Computed properties of Ca2Mn4PbGe3 (Amm2)

Ca2Mn4PbGe3 was derived from BaMn2Ge2 (I4/mmm) by replacing 25% of the Ge by Pb in an ordered pattern, then replacing Ba by Ca.

Method
PBEsol: plane-wave DFT, gave the structure
PET-OMat-S: machine-learned potential, relaxed for itself
r2SCAN: meta-GGA DFT, relaxed for itself

Computing times, on virtual CPUs of a shared AMD EPYC server
Method | k-points | One run
PBEsol | 6×5×6 | 2.2 min on 1 CPU
r2SCAN | 6×5×6 | 2.6 min on 1 CPU
PET-OMat-S | n/a | under 1 s on 1 CPU
PBEsol+DMFT (w2dynamics) | 6×6×6 | not given
One run is the wall time to compute the 10-atom cell from scratch, at fixed geometry with those k-points, plus any analysis of its bands, orbitals and charges, which differs between methods. DMFT's k-points and times are for primitive cells, which can have fewer atoms, and one run covers its bands and all the iterations of its loop.

The formation energy's elemental references include antiferromagnetic fcc Mn. Bulk Ca2Mn4PbGe3 was computed with parallel spins. At its relaxed geometry under PBEsol, the lower of two antiparallel starts ends within 15 meV per magnetic atom, so the true order is left open.

Structure
The crystal is orthorhombic (Amm2). Its primitive cell in extended XYZ format, in Å:
10
Lattice="4.0005 4.0005 0 4.0375 -4.0375 0 -2.0002 -2.0002 -5.5692" pbc="T T T"
Mn 2.056 -0.192 -2.853
Mn 1.982 -3.846 -2.853
Mn 0.192 -2.056 -2.853
Mn 3.846 -1.982 -2.853
Pb 2 2 -1.422
Ge 2.019 -2.019 -1.276
Ge 4.019 -0.019 -4.246
Ge 0 0 -4.066
Ca 2 2 -5.452
Ca 2.019 -2.019 -5.54

Properties
Property | PBEsol | PET-OMat-S | r2SCAN
Formation energy (eV/atom) | −0.198 | −0.198 | n/a
Spin moment per atom (μB) | 0.82 | n/a | 1.56
Volume per atom (Å³) | 17.99 | 19.04 | n/a
Bulk modulus (GPa) | 85 | 49 | n/a

It has no band gap in PBEsol, and the states at the Fermi level are mainly Mn d. The hybrid HSE06 in a DFT program has no result, as it relaxes the parent to another structure. Dynamical mean-field theory (PBEsol+DMFT in w2dynamics; U = 6 eV and J = 0.76 eV on Mn d) describes the paramagnet at 600 K. Such results depend on U and J. The paramagnet is a bad metal, in which d electrons of Mn scatter too strongly to form quasiparticles, so it has no mass enhancement. It has unscreened d moments of up to 2.5 μB.

Stability
At 0 K, PBEsol finds no imaginary vibration at the zone centre.